ReMoO6 (P4mm)

ReMoO6 was modelled from WMoO6 (P4mm; itself made from WO3 by substitution) by replacing W by Re.

How was it computed?
Structure relaxed by PBEsol in the program VASP. Relaxed separately: the machine-learned potential PET-OMat-S.

Computing times, on virtual CPUs of a shared server
Method | k-points | One run
PBEsol (VASP) | 7×7×9 | 2.1 min on 1 CPU
r2SCAN (VASP) | 7×7×9 | 6.2 min on 1 CPU
PET-OMat-S | n/a | under 1 s on 1 CPU
One run is the wall time to compute the 8-atom cell from scratch, at fixed geometry with those k-points, plus any analysis of its bands, orbitals and charges, which differs between methods.

The density of states is a broadened average over interpolated bands, and can be 20% or more from the value at the Fermi level itself.

Where are the atoms?
The crystal is tetragonal (P4mm). Its primitive cell in fractional coordinates:
a, b, c = 5.33, 5.33, 3.801 Å; α, β, γ = 90°, 90°, 90°
O 0.5 0.5 0.4912
O 0 0 0.5067
O 0.252 0.748 0.9993
O 0.252 0.252 0.9993
O 0.748 0.252 0.9993
O 0.748 0.748 0.9993
Mo 0 0 0.0343
Re 0.5 0.5 0.9707

What does the calculation predict?
Method | Formation energy (eV/atom) | Volume per atom (Å³) | Bulk modulus (GPa) | Density of states at E_F (states/eV per atom)
PBEsol | −1.831 | 13.50 | n/a | 0.17
PET-OMat-S | n/a | 13.83 | 161 | n/a

It has no band gap in PBEsol, and the states at the Fermi level are mainly Re d, Mo d and O p.

What is known of its stability?
At 0 K, PET-OMat-S finds it unstable, with imaginary vibration in a supercell of 64 atoms (down to 35i cm⁻¹).